Crystal record: Gd6UO12 (R-3)

Gd6UO12 was built from La6UO12 (R-3) by replacing La by Gd.

PBEsol: plane-wave DFT (our DFT code), gave the structure
HSE06: hybrid DFT (VASP), at the PBEsol geometry

Computing times, on virtual CPUs of a shared Intel Xeon server
Method | k-points | One run
PBEsol (our DFT code) | 4×4×4 | 1.9 min on 4 CPUs
r2SCAN (VASP) | 4×4×4 | not given
TASK (VASP) | 4×4×4 | not given
HSE06 (VASP) | 2×2×2 | not given
HISS (our DFT code) | 3×3×3 | 3 min on 16 CPUs
One run is the wall time to compute the 19-atom cell from scratch, at fixed geometry with those k-points, plus any analysis of its bands, orbitals and charges, which differs between methods. Semilocal runs correct the energies, forces and stresses of HISS (our DFT code) for a coarse k-mesh, and a single run's time leaves them out.

In compounds of U, Np and Pu the orbital moment opposes the spin and is usually the larger, so a spin moment doesn't compare with a measured moment. Spin-orbit coupling is left out of the properties listed below, though it is strong in a 5f shell. Spin-orbit coupling splits 5f bands by about 1 eV, so the gaps, masses and densities of states of a method without it are rough. PBEsol: Without a Hubbard U, the 5f levels lie too near the Fermi level, and PBEsol's volumes for magnetic 5f compounds are typically 4 to 5% below the measured ones. HSE06: A partly filled 5f shell can settle in one of several states, which need not be the lowest, nor the same in every cell. Bulk Gd6UO12 was computed with parallel spins. At its relaxed geometry under PBEsol, the lower of two antiparallel starts ends within 15 meV per magnetic atom, so the true order is left open.

The crystal is trigonal (R-3). Its primitive cell in POSCAR format:
Gd6UO12
1.0
-4.9998 2.8867 3.1518
0 -5.7733 3.1518
4.9998 2.8867 3.1518
O Gd U
12 6 1
Direct
0.4114 0.8226 0.568
0.568 0.4114 0.8226
0.8226 0.568 0.4114
0.5886 0.1774 0.432
0.432 0.5886 0.1774
0.1774 0.432 0.5886
0.307 0.0727 0.9537
0.9273 0.0463 0.693
0.0463 0.693 0.9273
0.693 0.9273 0.0463
0.0727 0.9537 0.307
0.9537 0.307 0.0727
0.1447 0.6104 0.3172
0.3172 0.1447 0.6104
0.6104 0.3172 0.1447
0.8553 0.3896 0.6828
0.6828 0.8553 0.3896
0.3896 0.6828 0.8553
0 0 0

At 0 K, PBEsol finds no imaginary vibration at the zone centre.

Property | PBEsol | HSE06
Band gap (eV) | 1.46 | 3.41
Formation energy (eV/atom) | −3.539 | n/a
Spin moment per atom (μB) | 2.21 | 2.21
Volume per atom (Å³) | 14.37 | n/a

In PBEsol the valence edge is mainly O p and Gd f; the conduction edge is mainly U f.